Relaxed structures: GaAl3P2Sb2

Films of GaAl3P2Sb2 with (010) faces were cut to different thicknesses. Each has the bulk's composition, and bare surfaces. Indices refer to the conventional cell of the ordered crystal (Cm). The in-plane lattice was held at the bulk's, and all atoms relaxed.

GaAl3P2Sb2 (Cm), relaxed in HSE06:
{"group": "Cm", "cell": {"a": 13.582, "b": 4.11, "c": 7.126, "beta": 100.04}, "sites": [["Al", "2a", 0.0082, 0, 0.9769], ["Al", "2a", 0.2378, 0, 0.726], ["Al", "2a", 0.4926, 0, 0.519], ["Ga", "2a", 0.2618, 0.5, 0.2758], ["P", "2a", 0.0585, 0, 0.6747], ["P", "2a", 0.3145, 0, 0.4486], ["Sb", "2a", 0.0656, 0.5, 0.1962], ["Sb", "2a", 0.311, 0.5, 0.9328]]}

The (010) surface of GaAl3P2Sb2 (Cm), 4.1 Å film, relaxed in HSE06:
16
Lattice="7.1261 0.0034 0 -2.3655 13.3748 0 0 0 15.0507" pbc="T T F"
Sb -1.337 8.957 5.947
Sb 3.355 12.508 5.983
P 3.332 2.456 6.623
P 1.034 5.645 6.582
Ga 3.676 10.106 7.016
Al 3.667 0.235 7.245
Al -0.896 6.723 7.3
Al 1.459 3.538 7.493
Al 0.276 10.225 7.557
Al 0.287 0.035 7.751
Al 2.484 6.923 7.806
Ga 4.859 3.418 8.035
P 2.15 9.143 8.428
P -0.149 12.332 8.469
Sb -0.154 2.269 9.104
Sb 4.537 5.821 9.067

The (010) surface of GaAl3P2Sb2 (Cm), 4.1 Å film, relaxed in PBEsol:
16
Lattice="7.1067 -0.0007 0 -2.3668 13.3421 0 0 0 15.0507" pbc="T T F"
Sb -1.35 8.946 5.964
Sb 3.328 12.449 5.994
P 1.027 5.635 6.532
P 3.315 2.436 6.579
Ga 3.66 10.075 7.068
Al 3.664 0.234 7.274
Al -0.885 6.712 7.312
Al 1.464 3.542 7.483
Al 0.281 10.213 7.568
Al 0.298 0.041 7.739
Al 2.48 6.905 7.777
Ga 4.843 3.404 7.982
P 2.131 9.107 8.471
P -0.156 12.306 8.519
Sb -0.167 2.275 9.086
Sb 4.511 5.778 9.057

The (010) surface of GaAl3P2Sb2 (Cm), 4.1 Å film, relaxed in r2SCAN:
16
Lattice="7.1274 0.0004 0 -2.3716 13.3808 0 0 0 15.0507" pbc="T T F"
Sb -1.346 8.961 5.946
Sb 3.351 12.511 5.981
P 3.336 2.457 6.639
P 1.03 5.644 6.589
Ga 3.673 10.111 7.008
Al 3.67 0.233 7.245
Al -0.901 6.725 7.297
Al 1.457 3.537 7.496
Al 0.271 10.228 7.555
Al 0.285 0.034 7.753
Al 2.484 6.923 7.806
Ga 4.859 3.42 8.043
P 2.15 9.148 8.412
P -0.156 12.335 8.462
Sb -0.16 2.27 9.105
Sb 4.537 5.82 9.069

The (010) surface of GaAl3P2Sb2 (Cm), 6.2 Å film, relaxed in HSE06:
24
Lattice="7.1261 0.0034 0 -2.3655 13.3748 0 0 0 17.1014" pbc="T T F"
Sb 3.455 12.543 6.142
Sb -1.063 9.259 6.153
P 3.422 2.466 6.406
P 1.352 5.866 6.429
Al -0.745 6.741 6.847
Al 1.45 3.588 6.901
Ga 3.661 10.047 6.91
Al 3.519 0.207 6.954
Sb -0.224 2.37 8.551
Ga 4.33 3.07 8.551
Sb 4.635 5.715 8.551
Al 2.148 6.661 8.551
P 2.222 9.087 8.551
Al -0.009 10.009 8.551
P -0.182 12.442 8.551
Al 4.607 13.087 8.551
Al 3.519 0.207 10.147
Al 1.45 3.588 10.2
Ga 3.661 10.047 10.192
Al -0.745 6.741 10.254
P 3.422 2.466 10.695
P 1.352 5.866 10.672
Sb -1.063 9.259 10.948
Sb 3.455 12.543 10.96

The (010) surface of GaAl3P2Sb2 (Cm), 6.2 Å film, relaxed in PBEsol:
24
Lattice="7.1067 -0.0007 0 -2.3668 13.3421 0 0 0 17.1014" pbc="T T F"
Sb 3.447 12.512 6.132
Sb -1.062 9.246 6.152
P 3.412 2.462 6.392
P 1.365 5.861 6.415
Al 1.443 3.584 6.925
Al -0.732 6.731 6.874
Ga 3.654 10.029 6.929
Al 3.515 0.207 6.969
Sb -0.252 2.351 8.551
Ga 4.274 3.03 8.551
Sb 4.61 5.677 8.551
Al 2.124 6.642 8.551
P 2.21 9.066 8.551
Al -0.021 9.976 8.551
P -0.197 12.402 8.551
Al 4.572 13.023 8.551
Al 3.515 0.207 10.132
Al 1.443 3.584 10.177
Al -0.732 6.731 10.227
Ga 3.654 10.029 10.173
P 3.412 2.462 10.71
P 1.365 5.861 10.687
Sb -1.062 9.246 10.949
Sb 3.447 12.512 10.969

The (010) surface of GaAl3P2Sb2 (Cm), 6.2 Å film, relaxed in r2SCAN:
24
Lattice="7.1274 0.0004 0 -2.3716 13.3808 0 0 0 17.1014" pbc="T T F"
Sb 3.447 12.54 6.137
Sb -1.07 9.265 6.151
P 3.419 2.465 6.411
P 1.351 5.868 6.43
Al -0.746 6.745 6.839
Al 3.517 0.203 6.948
Al 1.448 3.589 6.894
Ga 3.66 10.051 6.911
Sb -0.229 2.373 8.551
Ga 4.326 3.071 8.551
Sb 4.639 5.716 8.551
Al 2.15 6.667 8.551
P 2.224 9.093 8.551
Al -0.008 10.014 8.551
P -0.187 12.447 8.551
Al 4.602 13.088 8.551
Al 3.517 0.203 10.154
Al 1.448 3.589 10.207
Ga 3.66 10.051 10.191
Al -0.746 6.745 10.263
P 3.419 2.465 10.691
P 1.351 5.868 10.671
Sb -1.07 9.265 10.951
Sb 3.447 12.54 10.964

The (010) surface of GaAl3P2Sb2 (Cm), 8.2 Å film, relaxed in HSE06:
32
Lattice="7.1261 0.0034 0 -2.3655 13.3748 0 0 0 19.1521" pbc="T T F"
Sb -1.117 9.246 6.08
Sb 3.483 12.515 6.083
P 3.482 2.491 6.449
P 1.312 5.888 6.437
Al -0.769 6.774 6.93
Al 1.532 3.638 7.001
Ga 3.686 10.068 7.026
Al 3.658 0.259 7.08
Al 4.787 13.169 8.337
Al 0.025 10.066 8.373
Ga 4.469 3.138 8.503
Al 2.126 6.694 8.502
Sb -0.104 2.424 8.611
Sb 4.622 5.764 8.614
P 2.208 9.1 8.6
P -0.062 12.478 8.61
P 1.121 5.791 10.542
Sb -1.286 9.111 10.541
Sb 3.439 12.451 10.538
P 3.391 2.413 10.552
Ga 3.286 9.826 10.649
Al 3.309 0.007 10.65
Al 1.207 3.378 10.779
Al 5.97 6.482 10.815
Ga 4.869 3.381 12.127
Al 2.476 6.947 12.072
Al 0.414 0.086 12.222
Al 0.349 10.326 12.151
P 2.3 9.178 12.703
P 0.13 12.576 12.715
Sb 0.066 2.558 13.072
Sb 4.665 5.827 13.069

The (010) surface of GaAl3P2Sb2 (Cm), 8.2 Å film, relaxed in PBEsol:
32
Lattice="7.1067 -0.0007 0 -2.3668 13.3421 0 0 0 19.1521" pbc="T T F"
Sb -1.124 9.239 6.088
Sb 3.465 12.471 6.076
P 3.48 2.484 6.435
P 1.32 5.884 6.416
Al 1.536 3.638 7.022
Al -0.755 6.771 6.959
Al 3.661 0.261 7.111
Ga 3.675 10.049 7.06
Al 4.76 13.114 8.332
Al 0.012 10.036 8.386
Ga 4.442 3.117 8.495
Al 2.107 6.676 8.496
Sb -0.117 2.407 8.608
Sb 4.6 5.738 8.618
P 2.192 9.075 8.616
P -0.072 12.44 8.627
P 3.376 2.404 10.536
P 1.111 5.769 10.525
Sb -1.3 9.078 10.544
Sb 3.416 12.41 10.534
Al 3.29 0.005 10.656
Ga 3.259 9.788 10.657
Al 1.195 3.365 10.766
Al 5.944 6.443 10.821
Al 2.478 6.933 12.041
Ga 4.859 3.378 12.092
Al 0.352 10.309 12.13
Al 0.428 0.1 12.193
P 2.297 9.155 12.717
P 0.137 12.555 12.736
Sb 0.06 2.568 13.064
Sb 4.648 5.8 13.076

The (010) surface of GaAl3P2Sb2 (Cm), 8.2 Å film, relaxed in r2SCAN:
32
Lattice="7.1274 0.0004 0 -2.3716 13.3808 0 0 0 19.1521" pbc="T T F"
Sb -1.125 9.253 6.086
Sb 3.477 12.513 6.084
P 1.313 5.891 6.435
P 3.484 2.49 6.454
Al -0.771 6.773 6.913
Al 1.53 3.638 6.985
Ga 3.679 10.07 7.022
Al 3.654 0.255 7.069
Al 4.782 13.171 8.343
Al 0.022 10.071 8.382
Ga 4.467 3.138 8.504
Al 2.127 6.698 8.499
Sb -0.107 2.427 8.597
Sb 4.624 5.762 8.601
P 2.207 9.105 8.599
P -0.065 12.485 8.609
P 1.12 5.794 10.543
P 3.393 2.415 10.553
Sb -1.293 9.117 10.555
Ga 3.281 9.828 10.648
Sb 3.438 12.453 10.551
Al 3.312 0.008 10.653
Al 1.207 3.381 10.77
Al 5.968 6.48 10.81
Ga 4.865 3.38 12.13
Al 2.468 6.945 12.083
Al 0.415 0.083 12.239
Al 0.344 10.329 12.167
P 2.298 9.181 12.698
P 0.127 12.581 12.718
Sb 0.061 2.563 13.066
Sb 4.663 5.822 13.068

The (010) surface of GaAl3P2Sb2 (Cm), 10.3 Å film, relaxed in HSE06:
40
Lattice="7.1261 0.0034 0 -2.3655 13.3748 0 0 0 21.2028" pbc="T T F"
Sb -1.077 9.279 6.105
Sb 3.477 12.522 6.106
P 3.506 2.506 6.483
P 1.386 5.926 6.472
Al -0.711 6.794 6.887
Al 1.552 3.663 6.967
Ga 3.714 10.079 7.032
Al 3.648 0.271 7.083
Al 0.049 10.083 8.414
Al 4.751 13.167 8.385
Sb -0.118 2.426 8.508
Sb 4.667 5.759 8.519
Ga 4.467 3.135 8.566
Al 2.194 6.717 8.554
P 2.237 9.114 8.61
P -0.09 12.486 8.596
Al 3.255 0.007 10.601
P 3.387 2.412 10.601
Al 1.223 3.414 10.601
P 1.246 5.83 10.601
Al -1.02 6.544 10.601
Sb -1.194 9.189 10.601
Ga 3.344 9.855 10.601
Sb 3.423 12.488 10.601
Ga 4.467 3.135 12.637
Al 2.194 6.717 12.649
P 2.237 9.114 12.592
P -0.09 12.486 12.607
Sb -0.118 2.426 12.694
Sb 4.667 5.759 12.684
Al 0.049 10.083 12.789
Al 4.751 13.167 12.818
Al 3.648 0.271 14.12
Al 1.552 3.663 14.236
Ga 3.714 10.079 14.171
Al -0.711 6.794 14.315
P 3.506 2.506 14.72
P 1.386 5.926 14.731
Sb -1.077 9.279 15.098
Sb 3.477 12.522 15.096

The (010) surface of GaAl3P2Sb2 (Cm), 10.3 Å film, relaxed in PBEsol:
40
Lattice="7.1067 -0.0007 0 -2.3668 13.3421 0 0 0 21.2028" pbc="T T F"
Sb -1.086 9.266 6.109
Sb 3.463 12.483 6.102
P 3.507 2.507 6.482
P 1.4 5.927 6.461
Al -0.696 6.788 6.922
Al 1.558 3.669 7
Al 3.653 0.277 7.113
Ga 3.703 10.059 7.064
Al 0.037 10.052 8.417
Al 4.725 13.113 8.383
Sb -0.132 2.411 8.507
Sb 4.645 5.729 8.522
Ga 4.439 3.11 8.575
Al 2.179 6.7 8.56
P 2.222 9.091 8.621
P -0.101 12.447 8.601
Al 3.234 0.001 10.601
P 3.369 2.398 10.601
Al 1.21 3.4 10.601
P 1.244 5.809 10.601
Al -1.019 6.521 10.601
Sb -1.205 9.165 10.601
Ga 3.323 9.83 10.601
Sb 3.4 12.456 10.601
Ga 4.439 3.11 12.628
Al 2.179 6.7 12.643
P 2.222 9.091 12.582
P -0.101 12.447 12.602
Sb -0.132 2.411 12.695
Sb 4.645 5.729 12.681
Al 0.037 10.052 12.786
Al 4.725 13.113 12.819
Al 3.653 0.277 14.09
Ga 3.703 10.059 14.139
Al 1.558 3.669 14.203
Al -0.696 6.788 14.281
P 3.507 2.507 14.72
P 1.4 5.927 14.741
Sb -1.086 9.266 15.094
Sb 3.463 12.483 15.101

The (010) surface of GaAl3P2Sb2 (Cm), 10.3 Å film, relaxed in r2SCAN:
40
Lattice="7.1274 0.0004 0 -2.3716 13.3808 0 0 0 21.2028" pbc="T T F"
Sb -1.085 9.284 6.104
Sb 3.47 12.519 6.1
P 3.503 2.506 6.489
P 1.385 5.929 6.471
Al -0.712 6.795 6.875
Al 1.549 3.664 6.957
Ga 3.71 10.081 7.029
Al 3.646 0.267 7.072
Al 0.048 10.088 8.414
Al 4.746 13.167 8.383
Sb -0.124 2.428 8.502
Sb 4.669 5.758 8.513
Ga 4.464 3.135 8.567
Al 2.196 6.721 8.553
P 2.238 9.119 8.61
P -0.095 12.492 8.592
Al 3.255 0.006 10.601
P 3.385 2.413 10.601
Al 1.221 3.415 10.601
P 1.245 5.833 10.601
Al -1.021 6.546 10.601
Sb -1.199 9.193 10.601
Ga 3.343 9.858 10.601
Sb 3.419 12.488 10.601
Ga 4.464 3.135 12.635
Al 2.196 6.721 12.65
P 2.238 9.119 12.593
P -0.095 12.492 12.611
Sb -0.124 2.428 12.7
Sb 4.669 5.758 12.689
Al 0.048 10.088 12.788
Al 4.746 13.167 12.82
Al 3.646 0.267 14.131
Al 1.549 3.664 14.246
Ga 3.71 10.081 14.174
Al -0.712 6.795 14.327
P 3.503 2.506 14.714
P 1.385 5.929 14.732
Sb -1.085 9.284 15.099
Sb 3.47 12.519 15.102
